Relaxed structures: NaCu4S4

In NaCu4S4, a fraction x of the S atoms was replaced by O. Every composition used one cell of 9 atoms with 4 of these sites, and the atoms and the lattice relaxed.

NaCu4S4 (P-3m1), relaxed in PBE (VASP):
{"group": "P-3m1", "cell": {"a": 3.834, "c": 12.233}, "sites": [["Cu", "2d", "1/3", "2/3", 0.1472], ["Cu", "2d", "1/3", "2/3", 0.6874], ["Na", "1b", 0, 0, 0.5], ["S", "2c", 0, 0, 0.0864], ["S", "2d", "1/3", "2/3", 0.3394]]}
